Monoclinic SrCoC2O6 from first principles

The starting structure is that of BaMgC2O6 (R-3m), with Mg replaced by Co, and Ba replaced by Sr.

VASP relaxed the atoms and the lattice in PBE+U, with PBE PAW potentials (C, O, Co, Sr_sv), a 520 eV cutoff, Gaussian smearing of 0.05 eV, U = 3.32 eV on Co d and 5×4×3 k-points along the computed cell's own vectors. r2SCAN was run once at that geometry, with no U, from the same starting spins. The spins are collinear and spin–orbit coupling is left out, so no moment has an orbital part. An atom's moment is the part within a sphere round it, so the atoms' moments needn't add up to the cell's. In a test, such moments on V to Ni lay typically 0.2 to 0.4 μB from measured ordered moments. In a test, a search of spin orders like the one below ended with antiparallel spins for three in four known antiferromagnets, and with parallel ones for seven in eight ferromagnets.

Computing times, on virtual CPUs of a shared Intel Xeon server
Method | k-points | Work | Runs | Total CPU time
PBE+U (VASP) | 5×4×3 | 1 cell of 20 atoms, relaxed | 11 | 2.4 h
r2SCAN (VASP) | 5×4×3 | 1 cell of 20 atoms, fixed geometry | 1 | 43 min
A total includes any relaxation, mostly from another method's geometry, and further runs for band edges, spin states, other properties or references, whose cells and meshes can differ.

A machine-learned potential finds that the relaxed structure, once disturbed, distorts and gains about 59 meV per atom or more. The PBE+U formation energy is against the pure elements, each relaxed by the same method but with no U on Co. It includes the fitted corrections of Wang et al. (2021) that the Materials Project uses: −0.687 eV for each O and −1.638 eV for each Co. In a test on known compounds, such values lay typically 0.05 eV per atom from measured enthalpies, and over 0.18 in one case of ten. It doesn't show whether the crystal is stable against other compounds.

Property | Method and value
Net spin moment of the 20-atom cell | PBE+U gives 0.00 μB, r2SCAN gives 0.00 μB
Formation energy | PBE+U gives −2.128 eV/atom
Volume | PBE+U gives 12.04 Å³ per atom

In PBE+U the state given has antiparallel spins that cancel, and a gap at the computed k-points. Its spins started with sizes of 4 μB on Co. The cell was doubled to hold this order. The crystal was first relaxed from a start with parallel spins, and two other patterns of signs were then tried at that geometry. The lower lay 12 meV per atom of Co below the first state, so it was relaxed in its turn and is the one given. The first had parallel spins, with a net moment of 6.00 μB for this cell. An order that wasn't tried may lie lower. The relaxation kept the symmetry of the atoms and their starting spins. Any distortions of under 0.02 Å were then averaged out. The crystal started in the space group R-3m and ended in C2/m. That change may belong to this one state at 0 K, and need not be seen in a sample.

The crystal is monoclinic (C2/m). Its 20-atom cell in extended XYZ format, in Å:
20
Lattice="-2.4917 -4.3158 0 2.4701 -1.4261 -5.5539 5.0403 -2.91 5.6142" pbc="T T T"
C 5.047 -2.914 1.53
C 2.464 -1.422 -1.47
C 2.516 -4.33 -4.054
C 2.503 -4.322 4.115
O 1.399 -3.685 -4.127
O 3.68 -6.587 1.489
O -0.034 -4.442 -1.429
O 3.62 -4.967 4.187
O 1.338 -2.065 -1.429
O 5.052 -4.21 1.489
O 3.93 -2.269 1.457
O 1.171 -2.261 1.459
O 4.967 -4.452 -1.399
O 3.58 -2.067 -1.397
O 3.848 -6.391 -1.399
O 0.051 -4.2 1.459
Co -0.011 -2.871 -2.777
Co 2.52 -1.455 2.807
Sr 0 0 0
Sr 2.509 -4.326 0.03

Spin moments in μB, in the same order of atoms:
PBE+U: 0.00 0.00 0.00 0.00 0.01 0.02 0.02 0.01 0.02 0.02 −0.01 −0.02 −0.02 −0.01 −0.02 −0.02 2.75 −2.75 0.00 0.00
r2SCAN: 0.00 0.00 0.00 0.00 0.01 0.03 0.03 0.01 0.03 0.03 −0.01 −0.03 −0.03 −0.01 −0.03 −0.03 2.71 −2.71 0.00 0.00